Relaxed structures: Ti2NbC

The outermost plane of Ti on both faces of a (100) film of Ti2NbC was replaced by Al, Cr or Hf. The film has 16 atoms in its cell. They relaxed, at the in-plane lattice that an earlier step gave it.

A (100) film of Ti2NbC, about 10 Å thick (on the ordered crystal's own axes), relaxed in PBEsol:
16
Lattice="3.0288 0 0 0 7.4251 0 0 0 21.4785" pbc="T T F"
Ti 0 4.51 6.614
C 1.514 3.122 6.861
Ti 0 1.831 7.504
Nb 1.514 6.692 7.532
Ti 1.514 3.833 8.919
C 0 2.479 9.475
Nb 0 6.144 9.648
Ti 1.514 1.172 10.035
Ti 0 3.207 11.443
Nb 1.514 5.66 11.83
C 1.514 1.901 12.003
Ti 0 0.546 12.56
Nb 0 5.112 13.947
Ti 1.514 2.548 13.975
C 0 1.257 14.617
Ti 1.514 7.294 14.864

A (100) film of Ti2NbC, about 10 Å thick (on the ordered crystal's own axes), relaxed in r2SCAN:
16
Lattice="3.0288 0 0 0 7.4251 0 0 0 21.4785" pbc="T T F"
Ti 0 4.461 6.512
C 1.514 3.082 6.808
Ti 0 1.793 7.475
Nb 1.514 6.663 7.478
Ti 1.514 3.814 8.878
C 0 2.466 9.459
Nb 0 6.134 9.632
Ti 1.514 1.161 10.04
Ti 0 3.218 11.438
Nb 1.514 5.67 11.847
C 1.514 1.913 12.019
Ti 0 0.565 12.6
Ti 1.514 2.586 14.003
Nb 0 5.142 14
C 0 1.297 14.671
Ti 1.514 7.343 14.966

A (100) film of Ti2NbC, about 10 Å thick (on the ordered crystal's own axes), with Al for the outermost Ti, relaxed in PBEsol:
16
Lattice="3.0288 0 0 0 7.4251 0 0 0 21.251" pbc="T T F"
Al 0 4.429 6.464
C 1.514 3.122 6.811
Ti 0 1.856 7.367
Nb 1.514 6.641 7.415
Ti 1.514 3.828 8.852
C 0 2.494 9.343
Nb 0 6.176 9.541
Ti 1.514 1.172 9.91
Ti 0 3.207 11.342
Nb 1.514 5.628 11.711
C 1.514 1.885 11.908
Ti 0 0.552 12.399
Nb 0 5.163 13.836
Ti 1.514 2.524 13.884
C 0 1.258 14.44
Al 1.514 7.375 14.787

A (100) film of Ti2NbC, about 10 Å thick (on the ordered crystal's own axes), with Al for the outermost Ti, relaxed in r2SCAN:
16
Lattice="3.0288 0 0 0 7.4251 0 0 0 21.251" pbc="T T F"
Al 0 4.387 6.392
C 1.514 3.096 6.763
Ti 0 1.824 7.333
Nb 1.514 6.61 7.365
Ti 1.514 3.82 8.816
C 0 2.485 9.324
Nb 0 6.171 9.528
Ti 1.514 1.164 9.912
Ti 0 3.216 11.339
Nb 1.514 5.633 11.723
C 1.514 1.894 11.927
Ti 0 0.559 12.435
Ti 1.514 2.555 13.918
Nb 0 5.195 13.886
C 0 1.283 14.488
Al 1.514 7.417 14.859

A (100) film of Ti2NbC, about 10 Å thick (on the ordered crystal's own axes), with Cr for the outermost Ti, spin-polarized, relaxed in PBEsol:
16
Lattice="3.0288 0 0 0 7.4251 0 0 0 21.251" pbc="T T F"
C 1.514 3.266 6.785
Cr 0 4.517 6.797
Nb 1.514 6.619 7.342
Ti 0 1.882 7.373
Ti 1.514 3.866 8.848
C 0 2.477 9.373
Nb 0 6.165 9.523
Ti 1.514 1.178 9.91
Ti 0 3.201 11.341
Nb 1.514 5.64 11.728
C 1.514 1.902 11.878
Ti 0 0.514 12.403
Ti 1.514 2.497 13.878
Nb 0 5.185 13.909
C 0 1.113 14.466
Cr 1.514 7.288 14.454

A (100) film of Ti2NbC, about 10 Å thick (on the ordered crystal's own axes), with Cr for the outermost Ti, spin-polarized, relaxed in r2SCAN (doubtful):
16
Lattice="3.0288 0 0 0 7.4251 0 0 0 21.251" pbc="T T F"
Cr 0 4.381 6.505
C 1.514 3.092 6.737
Ti 0 1.765 7.369
Nb 1.514 6.653 7.358
Ti 1.514 3.815 8.778
C 0 2.485 9.344
Nb 0 6.17 9.514
Ti 1.514 1.161 9.92
Ti 0 3.219 11.331
Nb 1.514 5.634 11.737
C 1.514 1.894 11.907
Ti 0 0.564 12.473
Ti 1.514 2.615 13.882
Nb 0 5.152 13.893
C 0 1.288 14.514
Cr 1.514 7.423 14.746

A (100) film of Ti2NbC, about 10 Å thick (on the ordered crystal's own axes), with Hf for the outermost Ti, relaxed in PBEsol:
16
Lattice="3.0288 0 0 0 7.4251 0 0 0 21.251" pbc="T T F"
Hf 0 4.495 6.273
C 1.514 2.979 6.704
Ti 0 1.765 7.4
Nb 1.514 6.691 7.452
Ti 1.514 3.8 8.757
C 0 2.467 9.353
Nb 0 6.12 9.538
Ti 1.514 1.164 9.938
Ti 0 3.215 11.313
Nb 1.514 5.684 11.713
C 1.514 1.913 11.898
Ti 0 0.579 12.494
Nb 0 5.114 13.799
Ti 1.514 2.614 13.851
C 0 1.401 14.547
Hf 1.514 7.309 14.978

A (100) film of Ti2NbC, about 10 Å thick (on the ordered crystal's own axes), with Hf for the outermost Ti, relaxed in r2SCAN:
16
Lattice="3.0288 0 0 0 7.4251 0 0 0 21.251" pbc="T T F"
Hf 0 4.435 6.161
C 1.514 2.934 6.649
Ti 0 1.727 7.372
Nb 1.514 6.645 7.401
Ti 1.514 3.784 8.714
C 0 2.456 9.337
Nb 0 6.111 9.522
Ti 1.514 1.154 9.941
Ti 0 3.225 11.311
Nb 1.514 5.694 11.729
C 1.514 1.923 11.914
Ti 0 0.595 12.537
Nb 0 5.16 13.85
Ti 1.514 2.652 13.879
C 0 1.445 14.602
Hf 1.514 7.369 15.09
